Crystal record: Ti6WCo5 (Immm)

The starting structure is a calculated one from the Alexandria database (agm006067560).

VASP relaxed the cell in PBEsol, with PBE PAW potentials (Ti_sv, Co, W_sv), a 450 eV cutoff, Gaussian smearing of 0.1 eV. That geometry also served for r2SCAN (VASP). A copy was also relaxed with the machine-learned potential MACE-MPA-0.

Computing times, on virtual CPUs of a shared Intel Xeon server
Method | k-points | One run
PBEsol (VASP) | 7×7×7 | not given
r2SCAN (VASP) | 7×7×7 | not given
mBEEF (VASP) | 7×7×7 | not given
MACE-MPA-0 | n/a | under 1 s on 1 CPU
PBEsol+DMFT (w2dynamics) | 8×8×8 | 17 min on 16 CPUs
One run is the wall time to compute the 12-atom cell from scratch, at fixed geometry with those k-points, plus any analysis of its bands, orbitals and charges, which differs between methods. DMFT's k-points and times are for primitive cells, which can have fewer atoms, and one run covers its bands and all the iterations of its loop.

The density of states is a broadened average over interpolated bands, and can be 20% or more from the value at the Fermi level itself. Bulk Ti6WCo5 was computed with parallel spins. At its relaxed geometry under PBEsol, one antiparallel start ends within 15 meV per magnetic atom, so the true order is left open.

The crystal is orthorhombic (Immm). Its primitive cell in fractional coordinates:
a, b, c = 4.2, 5.966, 7.264 Å; α, β, γ = 114.25°, 106.8°, 90°
Ti 0 0.2561 0
Ti 0 0.7439 0
Ti 0.6688 0.9157 0.3377
Ti 0.3312 0.0843 0.6623
Ti 0.6688 0.422 0.3377
Ti 0.3312 0.578 0.6623
Co 0.5 0.5 0
Co 0.8315 0.8315 0.6631
Co 0.1685 0.1685 0.3369
Co 0.1694 0.6694 0.3387
Co 0.8306 0.3306 0.6613
W 0.5 0 0

Property | PBEsol | MACE-MPA-0 | r2SCAN
Formation energy (eV/atom) | −0.348 | −0.329 | n/a
Spin moment per atom (μB) | 0.18 | n/a | 0.26
Volume per atom (Å³) | 13.12 | 13.69 | n/a
Bulk modulus (GPa) | n/a | 179 | n/a
Density of states within 0.4 eV of E_F (states/eV per atom) | 0.91 | n/a | 0.55

It has no band gap in PBEsol, and the states at the Fermi level are mainly Co d and Ti d. The force field EAM disagrees on the volume per atom, giving 14.81 Å³. Dynamical mean-field theory (PBEsol+DMFT in w2dynamics; U = 7.3 eV and J = 0.88 eV on Co d; U = 3.7 eV and J = 0.57 eV on Ti d) describes the paramagnet at 600 K. Such results depend on U and J. The paramagnet is a Fermi liquid. It has a mass enhancement of 1.5 and no large unscreened d moment.

At 0 K, MACE-MPA-0 finds no imaginary vibration in a supercell of 48 atoms.